Relaxed structures: Hg3ZnTe4

In Hg3ZnTe4, every Zn atom was replaced by Be or Mg. Each began in the structure of Hg3ZnTe4, and the atoms and the lattice relaxed within its symmetry.

Hg3ZnTe4 (R3m), relaxed in PBEsol (VASP):
{"group": "R3m", "cell": {"a": 4.532, "c": 44.421}, "sites": [["Hg", "3a", 0, 0, 0.0029], ["Hg", "3a", 0, 0, 0.2503], ["Hg", "3a", 0, 0, 0.4979], ["Te", "3a", 0, 0, 0.0662], ["Te", "3a", 0, 0, 0.3134], ["Te", "3a", 0, 0, 0.561], ["Te", "3a", 0, 0, 0.8088], ["Zn", "3a", 0, 0, 0.7495]]}

Hg3ZnTe4 (R3m), relaxed in GAM (VASP):
{"group": "R3m", "cell": {"a": 4.733, "c": 46.359}, "sites": [["Hg", "3a", 0, 0, 0.0026], ["Hg", "3a", 0, 0, 0.2502], ["Hg", "3a", 0, 0, 0.4979], ["Te", "3a", 0, 0, 0.066], ["Te", "3a", 0, 0, 0.3134], ["Te", "3a", 0, 0, 0.561], ["Te", "3a", 0, 0, 0.8088], ["Zn", "3a", 0, 0, 0.7501]]}

Hg3ZnTe4 (R3m), relaxed in HSE06 (VASP):
{"group": "R3m", "cell": {"a": 4.564, "c": 44.833}, "sites": [["Hg", "3a", 0, 0, 0.5019], ["Hg", "3a", 0, 0, 0.7498], ["Hg", "3a", 0, 0, 0.9974], ["Te", "3a", 0, 0, 0.191], ["Te", "3a", 0, 0, 0.4389], ["Te", "3a", 0, 0, 0.6867], ["Te", "3a", 0, 0, 0.9341], ["Zn", "3a", 0, 0, 0.2503]]}

Hg3ZnTe4 (R3m), relaxed in LDA (SIESTA):
{"group": "R3m", "cell": {"a": 4.495, "c": 44.102}, "sites": [["Hg", "3a", 0, 0, 0.502], ["Hg", "3a", 0, 0, 0.7497], ["Hg", "3a", 0, 0, 0.9972], ["Te", "3a", 0, 0, 0.1911], ["Te", "3a", 0, 0, 0.4389], ["Te", "3a", 0, 0, 0.6866], ["Te", "3a", 0, 0, 0.9339], ["Zn", "3a", 0, 0, 0.2506]]}

Hg3BeTe4 (R3m), relaxed in PBEsol (VASP):
{"group": "R3m", "cell": {"a": 4.452, "c": 43.946}, "sites": [["Be", "3a", 0, 0, 0.2499], ["Hg", "3a", 0, 0, 0.5039], ["Hg", "3a", 0, 0, 0.7493], ["Hg", "3a", 0, 0, 0.9945], ["Te", "3a", 0, 0, 0.195], ["Te", "3a", 0, 0, 0.4407], ["Te", "3a", 0, 0, 0.686], ["Te", "3a", 0, 0, 0.9308]]}

Hg3BeTe4 (R3m), relaxed in HSE06 (VASP):
{"group": "R3m", "cell": {"a": 4.476, "c": 44.273}, "sites": [["Be", "3a", 0, 0, 0.2495], ["Hg", "3a", 0, 0, 0.5038], ["Hg", "3a", 0, 0, 0.7493], ["Hg", "3a", 0, 0, 0.9945], ["Te", "3a", 0, 0, 0.195], ["Te", "3a", 0, 0, 0.4407], ["Te", "3a", 0, 0, 0.6861], ["Te", "3a", 0, 0, 0.931]]}

Hg3MgTe4 (R3m), relaxed in PBEsol (VASP):
{"group": "R3m", "cell": {"a": 4.607, "c": 44.806}, "sites": [["Hg", "3a", 0, 0, 0.0005], ["Hg", "3a", 0, 0, 0.2498], ["Hg", "3a", 0, 0, 0.4994], ["Mg", "3a", 0, 0, 0.7494], ["Te", "3a", 0, 0, 0.0638], ["Te", "3a", 0, 0, 0.3128], ["Te", "3a", 0, 0, 0.5623], ["Te", "3a", 0, 0, 0.8119]]}

Hg3MgTe4 (R3m), relaxed in GAM (VASP):
{"group": "R3m", "cell": {"a": 4.784, "c": 46.63}, "sites": [["Hg", "3a", 0, 0, 0.5012], ["Hg", "3a", 0, 0, 0.7501], ["Hg", "3a", 0, 0, 0.9986], ["Mg", "3a", 0, 0, 0.2508], ["Te", "3a", 0, 0, 0.1894], ["Te", "3a", 0, 0, 0.4381], ["Te", "3a", 0, 0, 0.6868], ["Te", "3a", 0, 0, 0.9351]]}

Hg3MgTe4 (R3m), relaxed in HSE06 (VASP):
{"group": "R3m", "cell": {"a": 4.626, "c": 45.204}, "sites": [["Hg", "3a", 0, 0, 0.0007], ["Hg", "3a", 0, 0, 0.2499], ["Hg", "3a", 0, 0, 0.4994], ["Mg", "3a", 0, 0, 0.7494], ["Te", "3a", 0, 0, 0.0639], ["Te", "3a", 0, 0, 0.3129], ["Te", "3a", 0, 0, 0.5622], ["Te", "3a", 0, 0, 0.8115]]}
